Relaxed structures: Y2ZrInO

One point defect at a time was put into Y2ZrInO: Y vacancy; Zr-on-Y antisite; Zr vacancy. The perfect cell has 30 atoms. Its lattice was held, and the atoms relaxed.

Y2ZrInO (P4/mmm), relaxed in PBEsol (Quantum ESPRESSO):
{"group": "P4/mmm", "cell": {"a": 4.766, "c": 4.385}, "sites": [["In", "1c", 0.5, 0.5, 0], ["O", "1b", 0, 0, 0.5], ["Y", "2e", 0, 0.5, 0.5], ["Zr", "1a", 0, 0, 0]]}

A neutral Y vacancy in Y2ZrInO (P4/mmm), 30-atom cell, relaxed in r2SCAN (VASP):
{"group": "Fmmm", "cell": {"a": 9.686, "b": 9.686, "c": 26.401}, "sites": [["In", "8c", 0, 0.25, 0.25], ["In", "16m", 0, 0.249, 0.0822], ["O", "8g", 0.246, 0, 0.5], ["O", "16n", 0.2499, 0, 0.3348], ["Y", "4b", 0, 0, 0.5], ["Y", "8e", 0.25, 0.25, 0], ["Y", "8i", 0, 0, 0.1685], ["Y", "8i", 0, 0, 0.3329], ["Y", "16j", 0.25, 0.25, 0.1651], ["Zr", "8d", 0.25, 0, 0.25], ["Zr", "16n", 0.234, 0, 0.0815]]}

A neutral Y vacancy in Y2ZrInO (P4/mmm), 30-atom cell, relaxed in PBEsol (Quantum ESPRESSO):
{"group": "Fmmm", "cell": {"a": 9.533, "b": 9.533, "c": 26.308}, "sites": [["In", "8c", 0, 0.25, 0.25], ["In", "16m", 0, 0.2497, 0.0822], ["O", "8g", 0.2496, 0, 0.5], ["O", "16n", 0.2499, 0, 0.3345], ["Y", "4b", 0, 0, 0.5], ["Y", "8e", 0.25, 0.25, 0], ["Y", "8i", 0, 0, 0.168], ["Y", "8i", 0, 0, 0.3327], ["Y", "16j", 0.25, 0.25, 0.1654], ["Zr", "8d", 0.25, 0, 0.25], ["Zr", "16n", 0.2361, 0, 0.0814]]}

A neutral Zr-on-Y antisite in Y2ZrInO (P4/mmm), 30-atom cell, relaxed in r2SCAN (VASP):
{"group": "Fmmm", "cell": {"a": 9.686, "b": 9.686, "c": 26.401}, "sites": [["In", "8c", 0, 0.25, 0.25], ["In", "16m", 0, 0.2457, 0.0824], ["O", "8g", 0.248, 0, 0], ["O", "16n", 0.2492, 0, 0.3342], ["Y", "4b", 0, 0, 0.5], ["Y", "8e", 0.25, 0.25, 0], ["Y", "8i", 0, 0, 0.168], ["Y", "8i", 0, 0, 0.3351], ["Y", "16j", 0.25, 0.25, 0.1661], ["Zr", "4a", 0, 0, 0], ["Zr", "8d", 0.25, 0, 0.25], ["Zr", "16n", 0.2391, 0, 0.0821]]}

A neutral Zr-on-Y antisite in Y2ZrInO (P4/mmm), 30-atom cell, relaxed in PBEsol (Quantum ESPRESSO):
{"group": "Fmmm", "cell": {"a": 9.533, "b": 9.533, "c": 26.308}, "sites": [["In", "8c", 0, 0.25, 0.25], ["In", "16m", 0, 0.2464, 0.0824], ["O", "8g", 0.2467, 0, 0], ["O", "16n", 0.2494, 0, 0.334], ["Y", "4b", 0, 0, 0.5], ["Y", "8e", 0.25, 0.25, 0], ["Y", "8i", 0, 0, 0.1676], ["Y", "8i", 0, 0, 0.3349], ["Y", "16j", 0.25, 0.25, 0.1661], ["Zr", "4a", 0, 0, 0], ["Zr", "8d", 0.25, 0, 0.25], ["Zr", "16n", 0.2409, 0, 0.0823]]}

A neutral Zr vacancy in Y2ZrInO (P4/mmm), 30-atom cell, relaxed in r2SCAN (VASP):
{"group": "I4/mmm", "cell": {"a": 6.849, "c": 26.401}, "sites": [["In", "4c", 0, 0.5, 0], ["In", "8g", 0, 0.5, 0.1659], ["O", "4e", 0, 0, 0.0873], ["O", "4e", 0, 0, 0.2517], ["O", "4e", 0, 0, 0.4172], ["Y", "8f", 0.25, 0.25, 0.25], ["Y", "16m", 0.2449, 0.2449, 0.0811], ["Zr", "2b", 0, 0, 0.5], ["Zr", "4e", 0, 0, 0.1692], ["Zr", "4e", 0, 0, 0.3339]]}

A neutral Zr vacancy in Y2ZrInO (P4/mmm), 30-atom cell, relaxed in PBEsol (Quantum ESPRESSO):
{"group": "I4/mmm", "cell": {"a": 6.741, "c": 26.308}, "sites": [["In", "4c", 0, 0.5, 0], ["In", "8g", 0, 0.5, 0.1658], ["O", "4e", 0, 0, 0.086], ["O", "4e", 0, 0, 0.2514], ["O", "4e", 0, 0, 0.4172], ["Y", "8f", 0.25, 0.25, 0.25], ["Y", "16m", 0.2454, 0.2454, 0.0813], ["Zr", "2b", 0, 0, 0.5], ["Zr", "4e", 0, 0, 0.1687], ["Zr", "4e", 0, 0, 0.3338]]}
